Relaxed structures: Ca3Al2Si2

Films of Ca3Al2Si2 with (010) faces were cut to different thicknesses. Each has the bulk's composition, and bare surfaces. The in-plane lattice was held at the bulk's, and all atoms relaxed.

Ca3Al2Si2 (Immm), relaxed in r2SCAN:
{"group": "Immm", "cell": {"a": 4.083, "b": 4.548, "c": 18.453}, "sites": [["Al", "4i", 0, 0, 0.4315], ["Ca", "2a", 0, 0, 0], ["Ca", "4j", 0, 0.5, 0.3137], ["Si", "4j", 0, 0.5, 0.1438]]}

Ca3Al2Si2 (Immm), relaxed in PBEsol:
{"group": "Immm", "cell": {"a": 4.061, "b": 4.459, "c": 18.392}, "sites": [["Al", "4i", 0, 0, 0.4314], ["Ca", "2a", 0, 0, 0], ["Ca", "4j", 0, 0.5, 0.3131], ["Si", "4j", 0, 0.5, 0.1444]]}

Ca3Al2Si2 (Immm), relaxed in r2SCAN+rVV10:
{"group": "Immm", "cell": {"a": 4.077, "b": 4.527, "c": 18.42}, "sites": [["Al", "4i", 0, 0, 0.4315], ["Ca", "2a", 0, 0, 0], ["Ca", "4j", 0, 0.5, 0.3135], ["Si", "4j", 0, 0.5, 0.1439]]}

The (010) surface of Ca3Al2Si2 (Immm), 4.5 Å film, relaxed in r2SCAN:
14
Lattice="18.4531 0 0 0 4.0834 0 0 0 15.2284" pbc="T T F"
Ca 9.227 2.042 6.147
Ca 5.355 0 6.274
Ca 13.098 0 6.274
Al 1.285 2.042 6.971
Al 17.168 2.042 6.971
Si 2.564 0 7.401
Si 15.889 0 7.401
Si 6.663 2.042 7.828
Si 11.79 2.042 7.828
Al 7.942 0 8.258
Al 10.511 0 8.258
Ca 3.871 2.042 8.954
Ca 14.582 2.042 8.954
Ca 0 0 9.082

The (010) surface of Ca3Al2Si2 (Immm), 4.5 Å film, relaxed in PBEsol:
14
Lattice="18.3926 0 0 0 4.0605 0 0 0 15.2284" pbc="T T F"
Ca 9.196 2.03 6.057
Ca 5.232 0 6.251
Ca 13.161 0 6.251
Al 1.292 2.03 7.143
Al 17.101 2.03 7.143
Si 2.567 0 7.562
Si 15.825 0 7.562
Si 6.629 2.03 7.666
Si 11.764 2.03 7.666
Al 7.904 0 8.085
Al 10.488 0 8.085
Ca 3.964 2.03 8.977
Ca 14.428 2.03 8.977
Ca 0 0 9.171

The (010) surface of Ca3Al2Si2 (Immm), 4.5 Å film, relaxed in r2SCAN+rVV10:
14
Lattice="18.4199 0 0 0 4.0773 0 0 0 15.2284" pbc="T T F"
Ca 9.21 2.039 6.156
Ca 5.345 0 6.268
Ca 13.075 0 6.268
Al 1.285 2.039 6.959
Al 17.135 2.039 6.959
Si 2.561 0 7.399
Si 15.859 0 7.399
Si 6.649 2.039 7.829
Si 11.771 2.039 7.829
Al 7.925 0 8.269
Al 10.495 0 8.269
Ca 3.865 2.039 8.96
Ca 14.555 2.039 8.96
Ca 0 0 9.072

The (010) surface of Ca3Al2Si2 (Immm), 6.7 Å film, relaxed in r2SCAN:
21
Lattice="18.4531 0 0 0 4.0834 0 0 0 17.4567" pbc="T T F"
Al 1.3 2.042 6.113
Al 17.153 2.042 6.113
Ca 5.529 0 6.568
Ca 12.924 0 6.568
Si 2.504 0 6.662
Si 15.949 0 6.662
Ca 9.227 2.042 6.698
Ca 0 0 8.728
Al 7.899 0 8.728
Al 10.555 0 8.728
Ca 3.259 2.042 8.728
Si 6.482 2.042 8.728
Si 11.971 2.042 8.728
Ca 15.194 2.042 8.728
Si 2.504 0 10.795
Si 15.949 0 10.795
Ca 9.227 2.042 10.759
Ca 5.529 0 10.888
Ca 12.924 0 10.888
Al 1.3 2.042 11.343
Al 17.153 2.042 11.343

The (010) surface of Ca3Al2Si2 (Immm), 6.7 Å film, relaxed in PBEsol:
21
Lattice="18.3926 0 0 0 4.0605 0 0 0 17.4567" pbc="T T F"
Al 1.294 2.03 6.159
Al 17.099 2.03 6.159
Ca 5.524 0 6.596
Ca 12.869 0 6.596
Si 2.511 0 6.714
Si 15.882 0 6.714
Ca 9.196 2.03 6.726
Ca 0 0 8.728
Al 7.876 0 8.728
Al 10.517 0 8.728
Ca 3.278 2.03 8.728
Si 6.453 2.03 8.728
Si 11.94 2.03 8.728
Ca 15.114 2.03 8.728
Si 2.511 0 10.743
Si 15.882 0 10.743
Ca 9.196 2.03 10.731
Ca 5.524 0 10.861
Ca 12.869 0 10.861
Al 1.294 2.03 11.298
Al 17.099 2.03 11.298

The (010) surface of Ca3Al2Si2 (Immm), 6.7 Å film, relaxed in r2SCAN+rVV10:
21
Lattice="18.4199 0 0 0 4.0773 0 0 0 17.4567" pbc="T T F"
Al 1.299 2.039 6.117
Al 17.121 2.039 6.117
Ca 5.521 0 6.566
Ca 12.899 0 6.566
Si 2.5 0 6.672
Si 15.919 0 6.672
Ca 9.21 2.039 6.697
Ca 0 0 8.728
Al 7.885 0 8.728
Al 10.535 0 8.728
Ca 3.261 2.039 8.728
Si 6.469 2.039 8.728
Si 11.951 2.039 8.728
Ca 15.159 2.039 8.728
Si 2.5 0 10.784
Si 15.919 0 10.784
Ca 9.21 2.039 10.759
Ca 5.521 0 10.891
Ca 12.899 0 10.891
Al 1.299 2.039 11.339
Al 17.121 2.039 11.339

The (010) surface of Ca3Al2Si2 (Immm), 8.9 Å film, relaxed in r2SCAN:
28
Lattice="18.4531 0 0 0 4.0834 0 0 0 19.6851" pbc="T T F"
Al 1.31 2.042 6.393
Al 17.143 2.042 6.393
Ca 5.537 0 6.467
Ca 12.916 0 6.467
Ca 9.227 2.042 6.467
Si 2.567 0 6.829
Si 15.886 0 6.829
Al 7.958 0 8.53
Al 10.495 0 8.53
Si 6.567 2.042 8.459
Si 11.886 2.042 8.459
Ca 0 0 8.778
Ca 3.396 2.042 8.818
Ca 15.057 2.042 8.818
Ca 5.83 0 10.868
Ca 12.623 0 10.868
Ca 9.227 2.042 10.908
Si 2.659 0 11.226
Si 15.794 0 11.226
Al 1.268 2.042 11.156
Al 17.185 2.042 11.156
Si 6.66 2.042 12.856
Si 11.793 2.042 12.856
Ca 0 0 13.218
Ca 3.689 2.042 13.218
Ca 14.764 2.042 13.218
Al 7.917 0 13.292
Al 10.536 0 13.292

The (010) surface of Ca3Al2Si2 (Immm), 8.9 Å film, relaxed in PBEsol:
28
Lattice="18.3926 0 0 0 4.0605 0 0 0 19.6851" pbc="T T F"
Ca 5.537 0 6.543
Ca 12.856 0 6.543
Al 1.312 2.03 6.499
Al 17.08 2.03 6.499
Ca 9.196 2.03 6.585
Si 2.589 0 6.89
Si 15.803 0 6.89
Si 6.53 2.03 8.505
Si 11.862 2.03 8.505
Al 7.928 0 8.598
Al 10.464 0 8.598
Ca 0 0 8.781
Ca 3.424 2.03 8.847
Ca 14.969 2.03 8.847
Ca 5.772 0 10.838
Ca 12.62 0 10.838
Ca 9.196 2.03 10.904
Al 1.268 2.03 11.087
Al 17.125 2.03 11.087
Si 2.666 0 11.18
Si 15.727 0 11.18
Si 6.607 2.03 12.795
Si 11.785 2.03 12.795
Ca 0 0 13.1
Ca 3.66 2.03 13.142
Ca 14.733 2.03 13.142
Al 7.884 0 13.186
Al 10.509 0 13.186

The (010) surface of Ca3Al2Si2 (Immm), 8.9 Å film, relaxed in r2SCAN+rVV10:
28
Lattice="18.4199 0 0 0 4.0773 0 0 0 19.6851" pbc="T T F"
Al 1.31 2.039 6.402
Al 17.11 2.039 6.402
Ca 5.533 0 6.471
Ca 12.887 0 6.471
Ca 9.21 2.039 6.482
Si 2.567 0 6.84
Si 15.853 0 6.84
Al 7.944 0 8.543
Al 10.476 0 8.543
Si 6.553 2.039 8.472
Si 11.867 2.039 8.472
Ca 0 0 8.776
Ca 3.398 2.039 8.821
Ca 15.022 2.039 8.821
Ca 5.812 0 10.864
Ca 12.608 0 10.864
Ca 9.21 2.039 10.909
Al 1.266 2.039 11.142
Al 17.154 2.039 11.142
Si 2.657 0 11.213
Si 15.763 0 11.213
Si 6.643 2.039 12.846
Si 11.777 2.039 12.846
Ca 0 0 13.203
Ca 3.677 2.039 13.214
Ca 14.743 2.039 13.214
Al 7.9 0 13.283
Al 10.52 0 13.283

The (010) surface of Ca3Al2Si2 (Immm), 11.1 Å film, relaxed in r2SCAN:
35
Lattice="18.4531 0 0 0 4.0834 0 0 0 21.9135" pbc="T T F"
Al 1.323 2.042 6.172
Al 17.13 2.042 6.172
Ca 5.613 0 6.507
Ca 12.84 0 6.507
Si 2.58 0 6.621
Si 15.873 0 6.621
Ca 9.227 2.042 6.616
Ca 0 0 8.577
Si 6.53 2.042 8.604
Si 11.923 2.042 8.604
Al 7.941 0 8.68
Al 10.512 0 8.68
Ca 3.372 2.042 8.671
Ca 15.081 2.042 8.671
Si 2.625 0 10.957
Ca 5.742 0 10.957
Ca 12.711 0 10.957
Si 15.828 0 10.957
Al 1.244 2.042 10.957
Ca 9.227 2.042 10.957
Al 17.209 2.042 10.957
Al 7.941 0 13.234
Al 10.512 0 13.234
Ca 3.372 2.042 13.242
Ca 15.081 2.042 13.242
Ca 0 0 13.336
Si 6.53 2.042 13.31
Si 11.923 2.042 13.31
Si 2.58 0 15.292
Si 15.873 0 15.292
Ca 9.227 2.042 15.298
Ca 5.613 0 15.406
Ca 12.84 0 15.406
Al 1.323 2.042 15.741
Al 17.13 2.042 15.741

The (010) surface of Ca3Al2Si2 (Immm), 11.1 Å film, relaxed in PBEsol:
35
Lattice="18.3926 0 0 0 4.0605 0 0 0 21.9135" pbc="T T F"
Al 1.319 2.03 6.253
Al 17.074 2.03 6.253
Ca 5.597 0 6.591
Ca 12.796 0 6.591
Si 2.586 0 6.703
Si 15.807 0 6.703
Ca 9.196 2.03 6.705
Ca 0 0 8.617
Si 6.494 2.03 8.647
Si 11.899 2.03 8.647
Al 7.914 0 8.737
Al 10.479 0 8.737
Ca 3.371 2.03 8.717
Ca 15.022 2.03 8.717
Si 2.625 0 10.957
Ca 5.705 0 10.957
Ca 12.688 0 10.957
Si 15.768 0 10.957
Al 1.241 2.03 10.957
Ca 9.196 2.03 10.957
Al 17.152 2.03 10.957
Al 7.914 0 13.176
Al 10.479 0 13.176
Ca 3.371 2.03 13.196
Ca 15.022 2.03 13.196
Ca 0 0 13.296
Si 6.494 2.03 13.267
Si 11.899 2.03 13.267
Si 2.586 0 15.211
Si 15.807 0 15.211
Ca 9.196 2.03 15.208
Ca 5.597 0 15.323
Ca 12.796 0 15.323
Al 1.319 2.03 15.661
Al 17.074 2.03 15.661

The (010) surface of Ca3Al2Si2 (Immm), 11.1 Å film, relaxed in r2SCAN+rVV10:
35
Lattice="18.4199 0 0 0 4.0773 0 0 0 21.9135" pbc="T T F"
Al 1.322 2.039 6.186
Al 17.098 2.039 6.186
Ca 5.605 0 6.514
Ca 12.815 0 6.514
Si 2.578 0 6.64
Si 15.842 0 6.64
Ca 9.21 2.039 6.628
Ca 0 0 8.586
Si 6.516 2.039 8.615
Si 11.904 2.039 8.615
Al 7.926 0 8.693
Al 10.494 0 8.693
Ca 3.371 2.039 8.681
Ca 15.049 2.039 8.681
Si 2.622 0 10.957
Ca 5.728 0 10.957
Ca 12.691 0 10.957
Si 15.798 0 10.957
Al 1.242 2.039 10.957
Ca 9.21 2.039 10.957
Al 17.177 2.039 10.957
Al 7.926 0 13.221
Al 10.494 0 13.221
Ca 3.371 2.039 13.232
Ca 15.049 2.039 13.232
Ca 0 0 13.327
Si 6.516 2.039 13.299
Si 11.904 2.039 13.299
Si 2.578 0 15.274
Si 15.842 0 15.274
Ca 9.21 2.039 15.286
Ca 5.605 0 15.4
Ca 12.815 0 15.4
Al 1.322 2.039 15.728
Al 17.098 2.039 15.728
